Relaxed structures: CaMgH4

One point defect at a time was put into CaMgH4: H vacancy (site 3 of 4); Ca-on-Mg antisite; Ca vacancy. The perfect cell has 24 atoms. Its lattice was held, and the atoms relaxed.

A neutral H vacancy (site 3 of 4) in CaMgH4 (P21/m), 24-atom cell, spin-polarized, relaxed in PBE (VASP):
23
Lattice="-1.0466 5.7693 3.6515 -1.0466 5.7693 -3.6515 -6.1101 0.0002 3.6515" pbc="T T T"
H -1.869 6.05 -2.737
H -0.63 1.906 -0.913
H -2.737 3.711 -0.913
Mg -2.266 5.568 -0.913
H -3.797 6.726 -0.913
H -1.677 7.701 -0.913
Ca -2.027 2.273 0.891
Mg -5.915 5.972 0.918
H -1.869 6.05 0.911
H -5.467 7.833 0.91
Ca -3.074 8.042 0.935
H -4.387 4.792 0.96
Ca -5.173 3.465 2.739
H -6.322 5.502 2.739
Mg -2.276 5.556 2.739
H -3.796 6.73 2.739
Ca -6.186 9.253 2.739
H -4.387 4.792 4.517
H -6.56 3.869 4.569
Mg -5.915 5.972 4.559
H -5.467 7.833 4.567
H -7.607 9.638 4.56
H -6.296 5.522 6.39

A neutral Ca-on-Mg antisite in CaMgH4 (P21/m), 24-atom cell, relaxed in PBE (VASP):
24
Lattice="-1.0466 5.7693 3.6515 -1.0466 5.7693 -3.6515 -6.1101 0.0002 3.6515" pbc="T T T"
H -1.916 6.1 -2.739
H -3.865 6.739 -1.091
Mg -2.349 5.524 -0.964
H -2.705 3.668 -0.908
H -1.548 7.584 -0.776
Ca -1.943 2.39 0.913
H -4.22 2.49 0.913
H -4.444 4.945 0.913
Mg -6.041 5.946 0.913
H -2.061 5.904 0.913
H -5.495 7.781 0.913
Ca -3.138 8.019 0.913
H -1.548 7.584 2.602
Ca -5.096 3.521 2.718
H -2.705 3.668 2.733
H -6.431 5.386 2.675
Mg -2.349 5.524 2.79
Ca -6.143 9.291 2.759
H -3.865 6.739 2.916
H -6.431 3.844 4.564
H -4.227 4.656 4.564
Ca -5.87 6.201 4.564
H -7.62 9.578 4.564
H -6.431 5.386 6.454

A neutral Ca vacancy in CaMgH4 (P21/m), 24-atom cell, relaxed in PBE (VASP):
23
Lattice="-1.0466 5.7693 3.6515 -1.0466 5.7693 -3.6515 -6.1101 0.0002 3.6515" pbc="T T T"
H -1.742 6.059 -2.739
Mg -2.411 5.669 -0.993
H -4.038 6.623 -0.633
H -1.493 7.427 -0.502
H -4.485 4.65 0.913
H -2.136 5.583 0.913
Mg -5.819 5.956 0.913
H -5.709 7.925 0.913
Ca -3.209 8.092 0.913
H -1.493 7.427 2.328
H -4.002 9.669 2.353
H -4.038 6.623 2.459
Ca -5.095 3.365 2.586
Mg -2.411 5.669 2.819
H -6.348 5.302 2.925
Ca -6.142 9.134 2.891
H -2.956 3.899 3.125
H -4.182 4.611 4.564
H -4.897 4.904 4.564
Mg -6.537 6.434 4.564
H -5.413 7.866 4.564
H -7.604 9.527 4.564
H -6.348 5.302 6.204
